Relaxed structures: InGaAlP3

In InGaAlP3, one In atom in 4 was replaced by Hg or Pb. All runs used one cell of 24 atoms, in which the atoms and the lattice relaxed.

Hg substituting for In in InGaAlP3 (P3m1), 1 in 4, spin-polarized, relaxed in PBEsol (VASP):
{"group": "P3m1", "cell": {"a": 7.861, "c": 9.762}, "sites": [["Al", "1c", "2/3", "1/3", 0.0049], ["Al", "3d", 0.1664, 0.3327, 0.0066], ["Ga", "1b", "1/3", "2/3", 0.3279], ["Ga", "3d", 0.3337, 0.1669, 0.3264], ["Hg", "1a", 0, 0, 0.6807], ["In", "3d", 0.5011, 0.0022, 0.6685], ["P", "1a", 0, 0, 0.9346], ["P", "1b", "1/3", "2/3", 0.568], ["P", "1c", "2/3", "1/3", 0.2475], ["P", "3d", 0.0002, 0.5001, 0.9287], ["P", "3d", 0.1673, 0.3345, 0.2495], ["P", "3d", 0.3285, 0.1643, 0.5658]]}

Pb substituting for In in InGaAlP3 (P3m1), 1 in 4, relaxed in PBEsol (VASP):
{"group": "P3m1", "cell": {"a": 7.925, "c": 9.829}, "sites": [["Al", "1c", "2/3", "1/3", 0.0028], ["Al", "3d", 0.1688, 0.3375, 0.0105], ["Ga", "1b", "1/3", "2/3", 0.332], ["Ga", "3d", 0.3348, 0.1674, 0.321], ["In", "3d", 0.0001, 0.5001, 0.6684], ["P", "1a", 0, 0, 0.9557], ["P", "1b", "1/3", "2/3", 0.5707], ["P", "1c", "2/3", "1/3", 0.243], ["P", "3d", 0.0003, 0.5002, 0.9285], ["P", "3d", 0.1685, 0.3369, 0.2515], ["P", "3d", 0.3428, 0.1714, 0.5604], ["Pb", "1a", 0, 0, 0.6747]]}
